Crystal record: Sc3TiCu4 (P4/mmm)

Sc3TiCu4 was modelled from Sc3TiIr4 (P4/mmm) by replacing Ir by Cu.

We optimised the atoms and lattice with plane-wave r2SCAN, keeping the symmetry. We then ran the hybrid HSE06 on the result. For comparison we relaxed it with PBEsol.

Computing times, on virtual CPUs of a shared Intel Xeon server
Method | k-points | One run
r2SCAN | 12×12×3 | 2.3 min on 4 CPUs
PBEsol | 12×12×3 | 2.7 min on 2 CPUs
HSE06 | 10×10×3 | 2.9 min on 12 CPUs
PBEsol+DMFT (w2dynamics) | 12×12×4 | not given
One run is the wall time to compute the 8-atom cell from scratch, at fixed geometry with those k-points, plus any analysis of its bands, orbitals and charges, which differs between methods. DMFT's k-points and times are for primitive cells, which can have fewer atoms, and one run covers its bands and all the iterations of its loop.

r2SCAN tends to overstate a metal's moments. HSE06 tends to make a metal's bands too wide and its moments too large, so a GGA is often nearer to measurement. Bulk Sc3TiCu4 was computed with parallel spins. At its relaxed geometry under PBEsol, one antiparallel start ends within 15 meV per magnetic atom, so the true order is left open. That test may not hold for r2SCAN, which finds much larger moments.

The crystal is tetragonal (P4/mmm). Its primitive cell in extended XYZ format, in Å:
8
Lattice="3.1942 0 0 0 3.1942 0 0 0 12.7533" pbc="T T T"
Sc 0 0 0
Sc 0 0 3.273
Sc 0 0 9.48
Ti 0 0 6.377
Cu 1.597 1.597 1.619
Cu 1.597 1.597 11.135
Cu 1.597 1.597 4.963
Cu 1.597 1.597 7.79

Formation energy (eV/atom): r2SCAN gives −0.225, PBEsol gives −0.206
Spin moment per atom (μB): r2SCAN gives 0.13, HSE06 gives 0.22, PBEsol gives 0.09
Volume per atom (Å³): r2SCAN gives 16.27, PBEsol gives 15.88
Bulk modulus (GPa): PBEsol gives 107

It has no band gap in r2SCAN, and the states at the Fermi level are mainly Sc d and Ti d. It has none in HSE06 either. Dynamical mean-field theory (PBEsol+DMFT in w2dynamics; U = 3.7 eV and J = 0.57 eV on Ti d) describes the paramagnet at 600 K. Such results depend on U and J. The paramagnet is a Fermi liquid. It has a mass enhancement of 1.3 and no large unscreened d moment.

At 0 K, PBEsol finds no imaginary vibration at the zone centre, though the machine-learned potential MACE-MPA-0 finds it unstable, with imaginary vibration in a supercell of 32 atoms (down to 41i cm⁻¹).